Relaxed structures: Ge3Sn2SiN8

One point defect at a time was put into Ge3Sn2SiN8: Si-on-Ge antisite (site 1 of 3); Ge vacancy (site 3 of 3). The perfect cell has 28 atoms. Its lattice was held, and the atoms relaxed.

A neutral Si-on-Ge antisite (site 1 of 3) in Ge3Sn2SiN8 (Pm), 28-atom cell, relaxed in r2SCAN (VASP):
28
Lattice="0 -6.3258 0 -3.8141 0 -7.2473 8.1598 3.1629 0.0519" pbc="T T T"
N 1.683 -1.583 -6.875
N 1.683 1.583 -6.875
Ge 1.682 -3.163 -5.875
Ge 1.675 0 -5.855
Ge -1.625 -3.163 -5.494
Ge -1.586 0 -5.445
N -2.518 -4.746 -4.974
N -2.518 -1.58 -4.974
N 0.12 -3.163 -4.875
N 3.22 -3.163 -4.769
N 0.145 0 -4.781
N 3.242 0 -4.788
Si 3.996 -1.58 -4.269
Si 3.996 1.58 -4.269
Ge 0.416 -3.163 -3.079
Si 0.393 0 -3.073
N 1.187 -4.819 -2.665
N 1.187 -1.506 -2.665
N 4.173 -1.586 -2.539
N 4.173 1.586 -2.539
N -1.109 0 -2.244
N -1.107 -3.163 -2.111
Sn 5.98 -1.591 -1.635
Sn 5.98 1.591 -1.635
Sn 2.62 -4.758 -1.227
Sn 2.62 -1.568 -1.227
N 2.346 -3.163 -0.069
N 2.467 0 -0.012

A neutral Si-on-Ge antisite (site 1 of 3) in Ge3Sn2SiN8 (Pm), 28-atom cell, relaxed in PBEsol (GPAW):
28
Lattice="0 -6.3312 0 -3.7493 0 -7.1955 8.1433 3.1656 -0.0127" pbc="T T T"
N 1.64 -1.584 -6.922
N 1.64 1.584 -6.922
Ge 1.676 -3.166 -5.899
Ge 1.673 0 -5.881
Ge -1.614 -3.166 -5.458
Ge -1.571 0 -5.404
N -2.497 -4.75 -4.919
N 0.139 -3.166 -4.857
N -2.497 -1.581 -4.919
N 3.223 -3.166 -4.8
N 0.173 0 -4.767
N 3.25 0 -4.825
Si 3.987 -1.582 -4.29
Si 3.987 1.582 -4.29
Ge 0.493 -3.166 -3.059
Si 0.472 0 -3.058
N 1.288 -4.823 -2.683
N 1.288 -1.509 -2.683
N 4.207 -1.586 -2.557
N 4.207 1.586 -2.557
N -1.026 0 -2.186
N -1.009 -3.166 -2.014
Sn 6.027 -1.591 -1.697
Sn 6.027 1.591 -1.697
Sn 2.693 -4.76 -1.208
Sn 2.693 -1.571 -1.208
N 2.276 -3.166 -0.097
N 2.39 0 -0.034
